Relaxed structures: In2Ga2Se3Te

One point defect at a time was put into In2Ga2Se3Te: Ga vacancy (site 4 of 4); Se vacancy (site 2 of 6). The perfect cell has 32 atoms. Its lattice was held, and the atoms relaxed.

In2Ga2Se3Te (Pm), relaxed in r2SCAN+D3(BJ) (our DFT code):
{"group": "Pm", "cell": {"a": 6.838, "b": 3.967, "c": 16.808, "beta": 90.86}, "sites": [["Ga", "1a", 0.3394, 0, 0.9112], ["Ga", "1a", 0.9947, 0, 0.4253], ["Ga", "1b", 0.4801, 0.5, 0.4264], ["Ga", "1b", 0.8402, 0.5, 0.9122], ["In", "1a", 0.3471, 0, 0.0664], ["In", "1a", 0.994, 0, 0.5806], ["In", "1b", 0.4906, 0.5, 0.5818], ["In", "1b", 0.8442, 0.5, 0.0677], ["Se", "1a", 0.3192, 0, 0.3619], ["Se", "1a", 0.3289, 0, 0.6594], ["Se", "1a", 0.6716, 0, 0.8485], ["Se", "1a", 0.681, 0, 0.1438], ["Se", "1b", 0.1707, 0.5, 0.8479], ["Se", "1b", 0.8293, 0.5, 0.6574], ["Te", "1b", 0.1849, 0.5, 0.161], ["Te", "1b", 0.8173, 0.5, 0.3484]]}

In2Ga2Se3Te (Pm), relaxed in rVV10 (our DFT code):
{"group": "Pm", "cell": {"a": 7.011, "b": 4.07, "c": 16.619, "beta": 90.85}, "sites": [["Ga", "1a", 0.3393, 0, 0.9086], ["Ga", "1a", 0.995, 0, 0.4227], ["Ga", "1b", 0.4804, 0.5, 0.4242], ["Ga", "1b", 0.8394, 0.5, 0.9099], ["In", "1a", 0.347, 0, 0.0688], ["In", "1a", 0.9944, 0, 0.5829], ["In", "1b", 0.4912, 0.5, 0.5846], ["In", "1b", 0.8433, 0.5, 0.0704], ["Se", "1a", 0.3198, 0, 0.3575], ["Se", "1a", 0.3292, 0, 0.6637], ["Se", "1a", 0.6714, 0, 0.844], ["Se", "1a", 0.6803, 0, 0.1484], ["Se", "1b", 0.1701, 0.5, 0.8436], ["Se", "1b", 0.8301, 0.5, 0.6616], ["Te", "1b", 0.1847, 0.5, 0.1653], ["Te", "1b", 0.8175, 0.5, 0.3439]]}

In2Ga2Se3Te (Pm), relaxed in r2SCAN+rVV10 (our DFT code):
{"group": "Pm", "cell": {"a": 6.834, "b": 3.965, "c": 16.785, "beta": 90.87}, "sites": [["Ga", "1a", 0.3396, 0, 0.911], ["Ga", "1a", 0.9945, 0, 0.4252], ["Ga", "1b", 0.4799, 0.5, 0.4263], ["Ga", "1b", 0.8404, 0.5, 0.9121], ["In", "1a", 0.3472, 0, 0.0665], ["In", "1a", 0.9938, 0, 0.5808], ["In", "1b", 0.4905, 0.5, 0.582], ["In", "1b", 0.8444, 0.5, 0.0678], ["Se", "1a", 0.319, 0, 0.3615], ["Se", "1a", 0.3289, 0, 0.66], ["Se", "1a", 0.6718, 0, 0.848], ["Se", "1a", 0.6812, 0, 0.1442], ["Se", "1b", 0.1708, 0.5, 0.8473], ["Se", "1b", 0.8292, 0.5, 0.658], ["Te", "1b", 0.1852, 0.5, 0.1615], ["Te", "1b", 0.817, 0.5, 0.3479]]}

In2Ga2Se3Te (Pm), relaxed in LDA (CP2K):
{"group": "Pm", "cell": {"a": 6.778, "b": 3.935, "c": 16.386, "beta": 90.89}, "sites": [["Ga", "1a", 0.3398, 0, 0.9097], ["Ga", "1a", 0.9941, 0, 0.4244], ["Ga", "1b", 0.4791, 0.5, 0.4255], ["Ga", "1b", 0.8406, 0.5, 0.9109], ["In", "1a", 0.3477, 0, 0.0672], ["In", "1a", 0.9938, 0, 0.582], ["In", "1b", 0.4902, 0.5, 0.5833], ["In", "1b", 0.8445, 0.5, 0.0686], ["Se", "1a", 0.3186, 0, 0.3585], ["Se", "1a", 0.3289, 0, 0.6634], ["Se", "1a", 0.672, 0, 0.8446], ["Se", "1a", 0.6816, 0, 0.1472], ["Se", "1b", 0.1709, 0.5, 0.8439], ["Se", "1b", 0.8292, 0.5, 0.6612], ["Te", "1b", 0.1858, 0.5, 0.1643], ["Te", "1b", 0.8165, 0.5, 0.3452]]}

A neutral Ga vacancy (site 4 of 4) in In2Ga2Se3Te (Pm), 32-atom cell, relaxed in r2SCAN+D3(BJ) (our DFT code):
31
Lattice="-6.8382 3.9666 0.0509 6.8382 3.9666 -0.0509 0.1261 -3.9666 -16.808" pbc="T T T"
In -2.38 0.213 -16.247
Ga 1.159 -1.87 -15.503
Ga 4.579 0.091 -15.506
Ga 1.178 2.04 -15.319
Se -1.204 -1.748 -14.715
Se -4.521 0.128 -14.455
Se -1.158 2.068 -14.487
Se 2.35 0.026 -14.316
Se -2.193 0.036 -11.168
Se 4.659 0.022 -11.202
Se 1.22 -1.959 -11.15
Se 1.222 2.016 -11.144
In 0.083 0.026 -9.853
In 3.54 2.014 -9.908
In -3.311 2.009 -9.837
In 0.096 3.997 -9.829
Ga 3.592 2.007 -7.29
Ga 0.063 0.021 -7.236
Ga -3.263 2.013 -7.208
Ga 0.071 3.997 -7.21
Se -2.16 0.019 -6.147
Se -2.159 3.999 -6.138
Te 1.281 1.997 -5.953
Te -5.581 2.021 -5.862
Te -1.089 1.834 -2.868
Se 2.29 3.875 -2.629
Te -1.339 5.323 -1.995
Se -4.17 3.759 -1.736
In 1.174 1.901 -1.297
In 4.539 3.93 -1.313
In 1.227 5.715 -1.078

A neutral Ga vacancy (site 4 of 4) in In2Ga2Se3Te (Pm), 32-atom cell, relaxed in rVV10 (our DFT code):
31
Lattice="-7.0106 4.0698 0.05 7.0106 4.0698 -0.05 0.1287 -4.0698 -16.6185" pbc="T T T"
In -2.419 0.216 -16.032
Ga 1.195 -1.938 -15.298
Ga 4.716 0.088 -15.292
Ga 1.22 2.091 -15.131
Se -1.218 -1.807 -14.462
Se -4.621 0.12 -14.216
Se -1.166 2.121 -14.242
Se 2.418 0.019 -14.096
Se 1.245 -2.015 -11.092
Se -2.25 0.037 -11.121
Se 4.779 0.019 -11.142
Se 1.247 2.067 -11.083
In 0.08 0.022 -9.78
In -3.399 2.056 -9.769
In 3.628 2.066 -9.843
In 0.096 4.099 -9.745
Ga 3.677 2.063 -7.168
Ga 0.06 0.017 -7.108
Ga -3.355 2.066 -7.079
Ga 0.071 4.102 -7.069
Se -2.219 0.021 -5.992
Se -2.221 4.107 -5.985
Te 1.31 2.041 -5.803
Te -5.73 2.077 -5.698
Te -1.157 1.938 -2.893
Se 2.349 3.971 -2.667
Te -1.374 5.473 -2.08
Se -4.28 3.865 -1.837
In 1.199 1.934 -1.339
In 4.661 4.023 -1.345
In 1.245 5.898 -1.14

A neutral Ga vacancy (site 4 of 4) in In2Ga2Se3Te (Pm), 32-atom cell, relaxed in r2SCAN+rVV10 (our DFT code):
31
Lattice="-6.8338 3.965 0.0515 6.8338 3.965 -0.0515 0.1278 -3.965 -16.7847" pbc="T T T"
In -2.379 0.211 -16.233
Ga 1.161 -1.871 -15.478
Ga 4.576 0.089 -15.481
Ga 1.18 2.034 -15.297
Se -1.203 -1.746 -14.691
Se -1.157 2.06 -14.465
Se -4.514 0.125 -14.432
Se 2.35 0.023 -14.284
Se -2.19 0.036 -11.159
Se 4.659 0.022 -11.193
Se 1.221 -1.959 -11.141
Se 1.223 2.015 -11.136
In 3.539 2.013 -9.896
In 0.085 0.025 -9.841
In -3.307 2.008 -9.824
In 0.099 3.995 -9.815
Ga 3.592 2.006 -7.278
Ga 0.065 0.021 -7.223
Ga -3.259 2.011 -7.193
Ga 0.074 3.995 -7.195
Se -2.157 0.019 -6.129
Se -2.156 3.997 -6.121
Te 1.283 1.995 -5.936
Te -5.576 2.02 -5.843
Te -1.095 1.847 -2.864
Se 2.289 3.874 -2.638
Te -1.337 5.327 -2.007
Se -4.17 3.758 -1.743
In 1.174 1.905 -1.296
In 4.533 3.932 -1.311
In 1.227 5.71 -1.078

A neutral Ga vacancy (site 4 of 4) in In2Ga2Se3Te (Pm), 32-atom cell, relaxed in LDA (CP2K):
31
Lattice="-6.7782 3.9348 0.0514 6.7782 3.9348 -0.0514 0.1294 -3.9348 -16.3851" pbc="T T T"
In -2.357 0.206 -15.847
Ga 1.155 -1.865 -15.091
Ga 4.541 0.085 -15.099
Ga 1.178 2.007 -14.916
Se -1.194 -1.733 -14.3
Se -1.149 2.029 -14.084
Se -4.466 0.114 -14.043
Se 2.337 0.011 -13.89
Se 4.623 0.02 -10.975
Se 1.214 -1.946 -10.922
Se -2.171 0.034 -10.948
Se 1.214 1.998 -10.919
In 3.514 1.999 -9.676
In 0.083 0.024 -9.622
In -3.275 1.989 -9.604
In 0.099 3.962 -9.595
Ga 3.564 1.998 -7.085
Ga 0.064 0.022 -7.034
Ga -3.229 1.999 -7.003
Ga 0.075 3.964 -7.004
Se -2.137 0.025 -5.925
Se -2.138 3.971 -5.923
Te -5.529 2.006 -5.655
Te 1.271 1.979 -5.739
Te -1.113 1.89 -2.821
Se 2.268 3.843 -2.639
Te -1.328 5.29 -2.025
Se -4.119 3.729 -1.749
In 1.172 1.89 -1.284
In 4.491 3.901 -1.302
In 1.215 5.665 -1.072

A neutral Se vacancy (site 2 of 6) in In2Ga2Se3Te (Pm), 32-atom cell, relaxed in r2SCAN+D3(BJ) (our DFT code):
31
Lattice="-6.8382 3.9666 0.0509 6.8382 3.9666 -0.0509 0.1261 -3.9666 -16.808" pbc="T T T"
Ga 1.202 -1.983 -15.317
Ga -2.207 -0.005 -15.253
Ga 4.631 0.005 -15.303
Ga 1.207 1.983 -15.297
Se -1.051 -1.983 -14.188
Se -4.492 0.01 -14.181
Se 2.346 -0.01 -14.232
Se -1.062 1.983 -14.21
Se 1.242 1.983 -11.053
Se -2.149 0.042 -11.042
Se -2.149 3.925 -11.042
In -3.648 1.983 -9.861
In 3.581 1.983 -9.862
In 0.221 -0.153 -9.809
In 0.221 4.12 -9.809
Ga 3.634 1.983 -7.258
Ga 0.126 -0.051 -7.167
Ga -3.247 1.983 -7.229
Ga 0.126 4.018 -7.167
Se -2.122 0.002 -6.139
Se -2.122 3.965 -6.139
Te 1.308 1.983 -5.943
Te -5.512 1.983 -5.758
Te -1.251 1.983 -2.676
Te -1.251 5.95 -2.646
Se 2.197 3.967 -2.397
Se -4.641 3.966 -2.346
In 1.065 1.983 -1.121
In -2.37 3.957 -1.057
In 4.469 3.977 -1.108
In 1.075 5.95 -1.106

A neutral Se vacancy (site 2 of 6) in In2Ga2Se3Te (Pm), 32-atom cell, relaxed in rVV10 (our DFT code):
31
Lattice="-7.0106 4.0698 0.05 7.0106 4.0698 -0.05 0.1287 -4.0698 -16.6185" pbc="T T T"
Ga 1.242 -2.035 -15.114
Ga 4.758 0.006 -15.099
Ga 1.249 2.035 -15.096
Ga -2.253 -0.006 -15.048
Se -1.066 -2.035 -13.965
Se -4.597 0.011 -13.957
Se 2.413 -0.011 -14.007
Se -1.079 2.035 -13.992
Se -2.222 0.048 -10.992
Se 1.276 2.035 -10.996
Se -2.222 4.021 -10.992
In -3.954 2.035 -9.933
In 3.686 2.035 -9.793
In 0.129 -0.025 -9.658
In 0.129 4.095 -9.658
Ga -3.251 2.035 -7.255
Ga 3.767 2.035 -7.132
Ga 0.14 -0.07 -6.955
Ga 0.14 4.14 -6.955
Se -2.168 -0.002 -5.975
Se -2.168 4.072 -5.975
Te 1.372 2.035 -5.786
Te -5.577 2.035 -5.626
Te -1.275 2.035 -2.728
Te -1.272 6.105 -2.702
Se 2.264 4.069 -2.457
Se -4.747 4.07 -2.407
In 1.103 2.035 -1.162
In 1.113 6.105 -1.15
In -2.42 4.063 -1.097
In 4.59 4.077 -1.147

A neutral Se vacancy (site 2 of 6) in In2Ga2Se3Te (Pm), 32-atom cell, relaxed in r2SCAN+rVV10 (our DFT code):
31
Lattice="-6.8338 3.965 0.0515 6.8338 3.965 -0.0515 0.1278 -3.965 -16.7847" pbc="T T T"
Ga 1.203 -1.982 -15.293
Ga 4.631 0.005 -15.278
Ga 1.209 1.982 -15.272
Ga -2.203 -0.005 -15.226
Se -1.047 -1.982 -14.158
Se -4.487 0.01 -14.152
Se 2.347 -0.01 -14.203
Se -1.059 1.982 -14.18
Se -2.148 0.041 -11.037
Se 1.24 1.982 -11.047
Se -2.148 3.924 -11.037
In 3.577 1.982 -9.853
In 0.222 -0.157 -9.801
In -3.636 1.982 -9.849
In 0.222 4.122 -9.801
Ga 0.125 -0.051 -7.159
Ga -3.245 1.982 -7.216
Ga 3.63 1.982 -7.248
Ga 0.125 4.016 -7.159
Se -2.121 0.002 -6.124
Se -2.121 3.963 -6.124
Te 1.306 1.982 -5.93
Te -5.51 1.982 -5.746
Te -1.251 1.982 -2.679
Te -1.25 5.947 -2.648
Se 2.196 3.966 -2.4
Se -4.637 3.964 -2.349
In 1.064 1.982 -1.122
In -2.367 3.955 -1.055
In 4.467 3.975 -1.107
In 1.075 5.947 -1.105

A neutral Se vacancy (site 2 of 6) in In2Ga2Se3Te (Pm), 32-atom cell, relaxed in LDA (CP2K):
31
Lattice="-6.7782 3.9348 0.0514 6.7782 3.9348 -0.0514 0.1294 -3.9348 -16.3851" pbc="T T T"
Ga 1.195 -1.967 -14.907
Ga 4.595 0.006 -14.895
Ga 1.202 1.967 -14.892
Ga -2.183 -0.006 -14.843
Se -1.039 -1.967 -13.768
Se -4.449 0.007 -13.764
Se 2.329 -0.007 -13.815
Se -1.048 1.967 -13.793
Se -2.127 0.043 -10.83
Se 1.221 1.967 -10.832
Se -2.127 3.892 -10.83
In 3.546 1.967 -9.651
In 0.233 -0.182 -9.594
In -3.588 1.967 -9.625
In 0.233 4.117 -9.594
Ga 3.602 1.967 -7.072
Ga 0.126 -0.054 -6.98
Ga -3.222 1.967 -7.02
Ga 0.126 3.989 -6.98
Se -2.104 0.001 -5.936
Se -2.104 3.934 -5.936
Te 1.296 1.967 -5.752
Te -5.465 1.967 -5.552
Te -1.241 1.967 -2.663
Te -1.244 5.902 -2.63
Se 2.176 3.935 -2.393
Se -4.602 3.935 -2.342
In 1.055 1.967 -1.107
In 4.427 3.947 -1.095
In 1.066 5.902 -1.096
In -2.351 3.923 -1.044
